Computed properties of AgCu2Br4 (P-42m)

AgCu2Br4 was derived from AgCu2I4 (P-42m) by replacing I by Br.

Structure relaxed by r2SCAN in the program VASP. Relaxed separately: PBEsol (VASP) and the machine-learned potential PET-MAD-S 1.6.

Computing times, on virtual CPUs of a shared AMD EPYC server
Method | k-points | One run
r2SCAN (VASP) | 6×6×6 | not given
r2SCAN (GPAW) | 6×6×6 | 96 s on 8 CPUs
PBEsol (VASP) | 6×6×6 | not given
PET-MAD-S 1.6 | n/a | under 1 s on 1 CPU
One run is the wall time to compute the 7-atom cell from scratch, at fixed geometry with those k-points, plus any analysis of its bands, orbitals and charges, which differs between methods.

The formation energy's elemental references include the Br2 molecule. The density of states is a broadened average over interpolated bands, and can be 20% or more from the value at the Fermi level itself.

The crystal is tetragonal (P-42m). Its primitive cell in fractional coordinates:
a, b, c = 5.564, 5.564, 6.103 Å; α, β, γ = 90°, 90°, 90°
Cu 0.5 0 0.5
Cu 0 0.5 0.5
Ag 0 0 0
Br 0.2646 0.2646 0.2699
Br 0.2646 0.7354 0.7301
Br 0.7354 0.7354 0.2699
Br 0.7354 0.2646 0.7301

At 0 K, PET-MAD-S 1.6 finds no imaginary vibration in a supercell of 56 atoms.

Method | Formation energy (eV/atom) | Volume per atom (Å³) | Bulk modulus (GPa) | Density of states within 0.4 eV of E_F (states/eV per atom)
r2SCAN | −0.523 | 26.99 | n/a | 0.93
PBEsol | −0.420 | 25.86 | n/a | 0.87
PET-MAD-S 1.6 | −0.515 | 27.10 | 21 | n/a

It has no band gap in r2SCAN, and the states at the Fermi level are mainly Cu d and Br p. The tight-binding model GFN1-xTB disagrees on the density of states within 0.4 eV of E_F, giving 2.30 states/eV per atom. The hybrid HSE06 in the program VASP has no result, as it failed a test of convergence.